Relaxed structures: SnGe

Films of SnGe with (10-10) faces were cut to different thicknesses. Hydrogen caps every broken bond. The in-plane lattice was held at the bulk's, and all atoms relaxed.

The (10-10) surface of SnGe (P63mc), 3.7 Å film, hydrogen-capped, relaxed in r2SCAN (VASP):
8
Lattice="4.3178 0 0 0 7.1198 0 0 0 17.5398" pbc="T T F"
H 2.159 3.925 6.539
H 2.159 0.478 6.764
Sn 2.159 4.462 8.174
Ge 2.159 7.09 8.216
Ge 0 3.53 9.324
Sn 0 0.903 9.366
H 0 4.038 10.776
H 0 0.365 11.001

The (10-10) surface of SnGe (P63mc), 7.5 Å film, hydrogen-capped, relaxed in r2SCAN (VASP):
12
Lattice="4.3178 0 0 0 7.1198 0 0 0 21.2713" pbc="T T F"
H 2.159 3.913 6.546
H 2.159 0.483 6.753
Sn 2.159 4.46 8.183
Ge 2.159 7.099 8.211
Sn 0 0.898 9.403
Ge 0 3.553 9.393
Sn 0 4.458 11.868
Ge 0 7.113 11.878
Sn 2.159 0.9 13.089
Ge 2.159 3.539 13.06
H 2.159 4.042 14.518
H 2.159 0.353 14.725

The (10-10) surface of SnGe (P63mc), 11.2 Å film, hydrogen-capped, relaxed in r2SCAN (VASP):
16
Lattice="4.3178 0 0 0 7.1198 0 0 0 25.0028" pbc="T T F"
H 2.159 3.914 6.548
H 2.159 0.481 6.751
Sn 2.159 4.461 8.185
Ge 2.159 7.1 8.21
Sn 0 0.9 9.403
Ge 0 3.553 9.396
Sn 0 4.451 11.878
Ge 0 7.116 11.883
Sn 2.159 0.891 13.125
Ge 2.159 3.556 13.12
Sn 2.159 4.46 15.6
Ge 2.159 7.112 15.607
Sn 0 0.901 16.817
Ge 0 3.54 16.793
H 0 4.041 18.252
H 0 0.354 18.454
